Relaxed structures: MgTiIrRh

In MgTiIrRh, one Rh atom in 8 was replaced by Fe, Ag or Pt. All runs used one cell of 32 atoms, in which the atoms and the lattice relaxed.

MgTiIrRh (F-43m), relaxed in PBEsol:
{"group": "F-43m", "cell": {"a": 6.122}, "sites": [["Ir", "4c", 0.25, 0.25, 0.25], ["Mg", "4a", 0, 0, 0], ["Rh", "4d", 0.25, 0.25, 0.75], ["Ti", "4b", 0, 0, 0.5]]}

MgTiIrRh (F-43m), relaxed in HSE06:
{"group": "F-43m", "cell": {"a": 6.124}, "sites": [["Ir", "4c", 0.25, 0.25, 0.25], ["Mg", "4a", 0, 0, 0], ["Rh", "4d", 0.25, 0.25, 0.75], ["Ti", "4b", 0, 0, 0.5]]}

MgTiIrRh (F-43m), relaxed in HISS:
{"group": "F-43m", "cell": {"a": 6.101}, "sites": [["Ir", "4c", 0.25, 0.25, 0.25], ["Mg", "4a", 0, 0, 0], ["Rh", "4d", 0.25, 0.25, 0.75], ["Ti", "4b", 0, 0, 0.5]]}

Fe substituting for Rh in MgTiIrRh (F-43m), 1 in 8, relaxed in r2SCAN:
{"group": "F-43m", "cell": {"a": 12.271}, "sites": [["Fe", "4d", 0.25, 0.25, 0.75], ["Ir", "4a", 0, 0, 0], ["Ir", "4b", 0, 0, 0.5], ["Ir", "24g", 0.0006, 0.25, 0.75], ["Mg", "16e", 0.1245, 0.1245, 0.1245], ["Mg", "16e", 0.1259, 0.1259, 0.6259], ["Rh", "4c", 0.25, 0.25, 0.25], ["Rh", "24f", 0, 0, 0.2504], ["Ti", "16e", 0.1251, 0.1251, 0.3749], ["Ti", "16e", 0.1275, 0.1275, 0.8725]]}

Fe substituting for Rh in MgTiIrRh (F-43m), 1 in 8, relaxed in PBEsol:
{"group": "F-43m", "cell": {"a": 12.218}, "sites": [["Fe", "4d", 0.25, 0.25, 0.75], ["Ir", "4a", 0, 0, 0], ["Ir", "4b", 0, 0, 0.5], ["Ir", "24g", 0.0004, 0.25, 0.75], ["Mg", "16e", 0.1244, 0.1244, 0.1244], ["Mg", "16e", 0.1259, 0.1259, 0.6259], ["Rh", "4c", 0.25, 0.25, 0.25], ["Rh", "24f", 0, 0, 0.2505], ["Ti", "16e", 0.125, 0.125, 0.375], ["Ti", "16e", 0.1277, 0.1277, 0.8723]]}

Fe substituting for Rh in MgTiIrRh (F-43m), 1 in 8, relaxed in HSE06:
{"group": "F-43m", "cell": {"a": 12.226}, "sites": [["Fe", "4d", 0.25, 0.25, 0.75], ["Ir", "4a", 0, 0, 0], ["Ir", "4b", 0, 0, 0.5], ["Ir", "24g", 0.0006, 0.25, 0.75], ["Mg", "16e", 0.1247, 0.1247, 0.1247], ["Mg", "16e", 0.126, 0.126, 0.626], ["Rh", "4c", 0.25, 0.25, 0.25], ["Rh", "24f", 0, 0, 0.2503], ["Ti", "16e", 0.1252, 0.1252, 0.3748], ["Ti", "16e", 0.1273, 0.1273, 0.8727]]}

Fe substituting for Rh in MgTiIrRh (F-43m), 1 in 8, relaxed in HISS:
{"group": "F-43m", "cell": {"a": 12.183}, "sites": [["Fe", "4d", 0.25, 0.25, 0.75], ["Ir", "4a", 0, 0, 0], ["Ir", "4b", 0, 0, 0.5], ["Ir", "24g", 0.0006, 0.25, 0.75], ["Mg", "16e", 0.1247, 0.1247, 0.1247], ["Mg", "16e", 0.1261, 0.1261, 0.6261], ["Rh", "4c", 0.25, 0.25, 0.25], ["Rh", "24f", 0, 0, 0.2503], ["Ti", "16e", 0.1252, 0.1252, 0.3748], ["Ti", "16e", 0.1272, 0.1272, 0.8728]]}

Ag substituting for Rh in MgTiIrRh (F-43m), 1 in 8, relaxed in r2SCAN:
{"group": "F-43m", "cell": {"a": 12.342}, "sites": [["Ag", "4d", 0.25, 0.25, 0.75], ["Ir", "4a", 0, 0, 0], ["Ir", "4b", 0, 0, 0.5], ["Ir", "24g", 0.0001, 0.25, 0.25], ["Mg", "16e", 0.1243, 0.1243, 0.6243], ["Mg", "16e", 0.1257, 0.1257, 0.1257], ["Rh", "4c", 0.25, 0.25, 0.25], ["Rh", "24f", 0, 0, 0.2498], ["Ti", "16e", 0.1223, 0.1223, 0.8777], ["Ti", "16e", 0.1255, 0.1255, 0.3745]]}

Ag substituting for Rh in MgTiIrRh (F-43m), 1 in 8, relaxed in PBEsol:
{"group": "F-43m", "cell": {"a": 12.288}, "sites": [["Ag", "4d", 0.25, 0.25, 0.75], ["Ir", "4a", 0, 0, 0], ["Ir", "4b", 0, 0, 0.5], ["Ir", "24g", 0.0001, 0.25, 0.25], ["Mg", "16e", 0.1244, 0.1244, 0.6244], ["Mg", "16e", 0.1257, 0.1257, 0.1257], ["Rh", "4c", 0.25, 0.25, 0.25], ["Rh", "24f", 0, 0, 0.2498], ["Ti", "16e", 0.1223, 0.1223, 0.8777], ["Ti", "16e", 0.1254, 0.1254, 0.3746]]}

Ag substituting for Rh in MgTiIrRh (F-43m), 1 in 8, relaxed in HSE06:
{"group": "F-43m", "cell": {"a": 12.297}, "sites": [["Ag", "4d", 0.25, 0.25, 0.75], ["Ir", "4a", 0, 0, 0], ["Ir", "4b", 0, 0, 0.5], ["Ir", "24g", 0.0003, 0.25, 0.25], ["Mg", "16e", 0.1242, 0.1242, 0.6242], ["Mg", "16e", 0.1257, 0.1257, 0.1257], ["Rh", "4c", 0.25, 0.25, 0.25], ["Rh", "24f", 0, 0, 0.2498], ["Ti", "16e", 0.1223, 0.1223, 0.8777], ["Ti", "16e", 0.1255, 0.1255, 0.3745]]}

Ag substituting for Rh in MgTiIrRh (F-43m), 1 in 8, relaxed in HISS:
{"group": "F-43m", "cell": {"a": 12.252}, "sites": [["Ag", "4d", 0.25, 0.25, 0.75], ["Ir", "4a", 0, 0, 0], ["Ir", "4b", 0, 0, 0.5], ["Ir", "24g", 0.0005, 0.25, 0.25], ["Mg", "16e", 0.1243, 0.1243, 0.6243], ["Mg", "16e", 0.1257, 0.1257, 0.1257], ["Rh", "4c", 0.25, 0.25, 0.25], ["Rh", "24f", 0, 0, 0.2499], ["Ti", "16e", 0.1226, 0.1226, 0.8774], ["Ti", "16e", 0.1256, 0.1256, 0.3744]]}

Pt substituting for Rh in MgTiIrRh (F-43m), 1 in 8, relaxed in r2SCAN:
{"group": "F-43m", "cell": {"a": 12.315}, "sites": [["Ir", "4a", 0, 0, 0], ["Ir", "4b", 0, 0, 0.5], ["Ir", "24g", 0, 0.25, 0.75], ["Mg", "16e", 0.1245, 0.1245, 0.6245], ["Mg", "16e", 0.1253, 0.1253, 0.1253], ["Pt", "4d", 0.25, 0.25, 0.75], ["Rh", "4c", 0.25, 0.25, 0.25], ["Rh", "24f", 0, 0, 0.2498], ["Ti", "16e", 0.1236, 0.1236, 0.8764], ["Ti", "16e", 0.125, 0.125, 0.375]]}

Pt substituting for Rh in MgTiIrRh (F-43m), 1 in 8, relaxed in PBEsol:
{"group": "F-43m", "cell": {"a": 12.262}, "sites": [["Ir", "4a", 0, 0, 0], ["Ir", "4b", 0, 0, 0.5], ["Ir", "24g", 0.0001, 0.25, 0.75], ["Mg", "16e", 0.1244, 0.1244, 0.6244], ["Mg", "16e", 0.1253, 0.1253, 0.1253], ["Pt", "4d", 0.25, 0.25, 0.75], ["Rh", "4c", 0.25, 0.25, 0.25], ["Rh", "24f", 0, 0, 0.2498], ["Ti", "16e", 0.1236, 0.1236, 0.8764], ["Ti", "16e", 0.125, 0.125, 0.375]]}

Pt substituting for Rh in MgTiIrRh (F-43m), 1 in 8, relaxed in HSE06:
{"group": "F-43m", "cell": {"a": 12.267}, "sites": [["Ir", "4a", 0, 0, 0], ["Ir", "4b", 0, 0, 0.5], ["Ir", "24g", 0.0001, 0.25, 0.75], ["Mg", "16e", 0.1243, 0.1243, 0.6243], ["Mg", "16e", 0.1253, 0.1253, 0.1253], ["Pt", "4d", 0.25, 0.25, 0.75], ["Rh", "4c", 0.25, 0.25, 0.25], ["Rh", "24f", 0, 0, 0.2498], ["Ti", "16e", 0.1235, 0.1235, 0.8765], ["Ti", "16e", 0.125, 0.125, 0.375]]}

Pt substituting for Rh in MgTiIrRh (F-43m), 1 in 8, relaxed in HISS:
{"group": "F-43m", "cell": {"a": 12.221}, "sites": [["Ir", "4a", 0, 0, 0], ["Ir", "4b", 0, 0, 0.5], ["Ir", "24g", 0.0002, 0.25, 0.75], ["Mg", "16e", 0.1243, 0.1243, 0.6243], ["Mg", "16e", 0.1253, 0.1253, 0.1253], ["Pt", "4d", 0.25, 0.25, 0.75], ["Rh", "4c", 0.25, 0.25, 0.25], ["Rh", "24f", 0, 0, 0.2498], ["Ti", "16e", 0.1236, 0.1236, 0.8764], ["Ti", "16e", 0.125, 0.125, 0.375]]}
